Orthorhombic Pd2Ag3Cu2Ga from first principles

This crystal was derived from Ni2Ag3Cu2Ga (Pmmm; itself made from NiCu2Zn by substitution) by replacing Ni by Pd.

VASP relaxed the cell in PBE, with PBE PAW potentials (Cu, Ga_d, Pd, Ag), a 500 eV cutoff, Gaussian smearing of 0.1 eV. A copy was also relaxed with the machine-learned potential PET-OMat-S.

Computing times, on virtual CPUs of a shared server
Method | k-points | One run
PBE (VASP) | 10×9×5 | 2.7 min on 2 CPUs
TPSS (VASP) | 10×9×5 | 4.8 min on 6 CPUs
PET-OMat-S | n/a | under 1 s on 1 CPU
One run is the wall time to compute the 8-atom cell from scratch, at fixed geometry with those k-points, plus any analysis of its bands, orbitals and charges, which differs between methods.

The density of states is a broadened average over interpolated bands, and can be 20% or more from the value at the Fermi level itself.

The crystal is orthorhombic, Pmmm (No. 47), with a = 3.816 Å, b = 4.148 Å, c = 7.754 Å. Its sites are Pd 2q (0, 0, 0.234); Cu 2t (1/2, 1/2, 0.250); Ga 1b (1/2, 0, 0); Ag 1e (0, 1/2, 0), 1g (0, 1/2, 1/2), 1d (1/2, 0, 1/2).

Property | Method and value
Formation energy (eV/atom) | PBE gives −0.145, PET-OMat-S gives −0.145
Volume per atom (Å³) | PBE gives 15.34, PET-OMat-S gives 15.31
Bulk modulus (GPa) | PET-OMat-S gives 119
Density of states at E_F (states/eV per atom) | PBE gives 0.23

It has no band gap in PBE.

At 0 K, PET-OMat-S finds no imaginary vibration in a supercell of 32 atoms.